Relaxed structures: KAg2PS4

In KAg2PS4, every S atom was replaced by Se or Te. Each began in the structure of KAg2PS4, and the atoms and the lattice relaxed within its symmetry.

KAg2PS4 (I-42m), relaxed in r2SCAN (VASP):
{"group": "I-42m", "cell": {"a": 6.625, "c": 8.236}, "sites": [["Ag", "4d", 0, 0.5, 0.25], ["K", "2a", 0, 0, 0], ["P", "2b", 0, 0, 0.5], ["S", "8i", 0.1811, 0.1811, 0.3603]]}

KAg2PS4 (I-42m), relaxed in PBEsol+D3(BJ) (VASP):
{"group": "I-42m", "cell": {"a": 6.494, "c": 7.861}, "sites": [["Ag", "4d", 0, 0.5, 0.25], ["K", "2a", 0, 0, 0], ["P", "2b", 0, 0, 0.5], ["S", "8i", 0.1858, 0.1858, 0.3561]]}

KAg2PS4 (I-42m), relaxed in optPBE-vdW (VASP):
{"group": "I-42m", "cell": {"a": 6.722, "c": 8.257}, "sites": [["Ag", "4d", 0, 0.5, 0.25], ["K", "2a", 0, 0, 0], ["P", "2b", 0, 0, 0.5], ["S", "8i", 0.1813, 0.1813, 0.3595]]}

KAg2PS4 (I-42m), relaxed in HSEsol (VASP):
{"group": "I-42m", "cell": {"a": 6.531, "c": 8.275}, "sites": [["Ag", "4d", 0, 0.5, 0.25], ["K", "2a", 0, 0, 0], ["P", "2b", 0, 0, 0.5], ["S", "8i", 0.1822, 0.1822, 0.3614]]}

KAg2PS4 (I-42m), relaxed in HSE06 (VASP):
{"group": "I-42m", "cell": {"a": 6.615, "c": 8.458}, "sites": [["Ag", "4d", 0, 0.5, 0.25], ["K", "2a", 0, 0, 0], ["P", "2b", 0, 0, 0.5], ["S", "8i", 0.1802, 0.1802, 0.3634]]}

KAg2PS4 (I-42m), relaxed in WC (SIESTA):
{"group": "I-42m", "cell": {"a": 6.614, "c": 8.043}, "sites": [["Ag", "4d", 0, 0.5, 0.25], ["K", "2a", 0, 0, 0], ["P", "2b", 0, 0, 0.5], ["S", "8i", 0.1848, 0.1848, 0.3562]]}

KAg2PSe4 (I-42m), relaxed in PBEsol+D3(BJ) (VASP):
{"group": "I-42m", "cell": {"a": 6.853, "c": 8.071}, "sites": [["Ag", "4d", 0, 0.5, 0.25], ["K", "2a", 0, 0, 0], ["P", "2b", 0, 0, 0.5], ["Se", "8i", 0.1914, 0.1914, 0.3498]]}

KAg2PSe4 (I-42m), relaxed in optPBE-vdW (VASP):
{"group": "I-42m", "cell": {"a": 7.086, "c": 8.598}, "sites": [["Ag", "4d", 0, 0.5, 0.25], ["K", "2a", 0, 0, 0], ["P", "2b", 0, 0, 0.5], ["Se", "8i", 0.1873, 0.1873, 0.3535]]}

KAg2PSe4 (I-42m), relaxed in HSEsol (VASP):
{"group": "I-42m", "cell": {"a": 6.865, "c": 8.605}, "sites": [["Ag", "4d", 0, 0.5, 0.25], ["K", "2a", 0, 0, 0], ["P", "2b", 0, 0, 0.5], ["Se", "8i", 0.1873, 0.1873, 0.3562]]}

KAg2PSe4 (I-42m), relaxed in WC (SIESTA):
{"group": "I-42m", "cell": {"a": 6.984, "c": 8.351}, "sites": [["Ag", "4d", 0, 0.5, 0.25], ["K", "2a", 0, 0, 0], ["P", "2b", 0, 0, 0.5], ["Se", "8i", 0.1901, 0.1901, 0.3503]]}

KAg2PTe4 (I-42m), unstable to distortion according to a learned potential, relaxed in PBEsol+D3(BJ) (VASP) (doubtful: it relaxed to a cell whose proportions differ from the given one's by over 8%):
{"group": "I-42m", "cell": {"a": 7.361, "c": 8.359}, "sites": [["Ag", "4d", 0, 0.5, 0.25], ["K", "2a", 0, 0, 0], ["P", "2b", 0, 0, 0.5], ["Te", "8i", 0.1992, 0.1992, 0.34]]}

KAg2PTe4 (I-42m), unstable to distortion according to a learned potential, relaxed in optPBE-vdW (VASP):
{"group": "I-42m", "cell": {"a": 7.519, "c": 9.408}, "sites": [["Ag", "4d", 0, 0.5, 0.25], ["K", "2a", 0, 0, 0], ["P", "2b", 0, 0, 0.5], ["Te", "8i", 0.1954, 0.1954, 0.3494]]}

KAg2PTe4 (I-42m), unstable to distortion according to a learned potential, relaxed in HSEsol (VASP):
{"group": "I-42m", "cell": {"a": 7.279, "c": 9.469}, "sites": [["Ag", "4d", 0, 0.5, 0.25], ["K", "2a", 0, 0, 0], ["P", "2b", 0, 0, 0.5], ["Te", "8i", 0.1949, 0.1949, 0.3525]]}

KAg2PTe4 (I-42m), unstable to distortion according to a learned potential, relaxed in WC (SIESTA):
{"group": "I-42m", "cell": {"a": 7.407, "c": 9.113}, "sites": [["Ag", "4d", 0, 0.5, 0.25], ["K", "2a", 0, 0, 0], ["P", "2b", 0, 0, 0.5], ["Te", "8i", 0.1977, 0.1977, 0.3464]]}

KAg2PSe4 (I-42m), held on the lattice of KAg2PS4, relaxed in r2SCAN (VASP):
{"group": "I-42m", "cell": {"a": 6.626, "c": 8.236}, "sites": [["Ag", "4d", 0, 0.5, 0.25], ["K", "2a", 0, 0, 0], ["P", "2b", 0, 0, 0.5], ["Se", "8i", 0.1945, 0.1945, 0.3566]]}

KAg2PSe4 (I-42m), held on the lattice of KAg2PS4, relaxed in PBEsol+D3(BJ) (VASP):
{"group": "I-42m", "cell": {"a": 6.493, "c": 7.863}, "sites": [["Ag", "4d", 0, 0.5, 0.25], ["K", "2a", 0, 0, 0], ["P", "2b", 0, 0, 0.5], ["Se", "8i", 0.1999, 0.1999, 0.3552]]}

KAg2PSe4 (I-42m), held on the lattice of KAg2PS4, relaxed in optPBE-vdW (VASP):
{"group": "I-42m", "cell": {"a": 6.723, "c": 8.257}, "sites": [["Ag", "4d", 0, 0.5, 0.25], ["K", "2a", 0, 0, 0], ["P", "2b", 0, 0, 0.5], ["Se", "8i", 0.1954, 0.1954, 0.3553]]}

KAg2PSe4 (I-42m), held on the lattice of KAg2PS4, relaxed in HSEsol (VASP):
{"group": "I-42m", "cell": {"a": 6.531, "c": 8.276}, "sites": [["Ag", "4d", 0, 0.5, 0.25], ["K", "2a", 0, 0, 0], ["P", "2b", 0, 0, 0.5], ["Se", "8i", 0.1955, 0.1955, 0.3583]]}

KAg2PSe4 (I-42m), held on the lattice of KAg2PS4, relaxed in WC (SIESTA):
{"group": "I-42m", "cell": {"a": 6.613, "c": 8.044}, "sites": [["Ag", "4d", 0, 0.5, 0.25], ["K", "2a", 0, 0, 0], ["P", "2b", 0, 0, 0.5], ["Se", "8i", 0.1993, 0.1993, 0.3553]]}
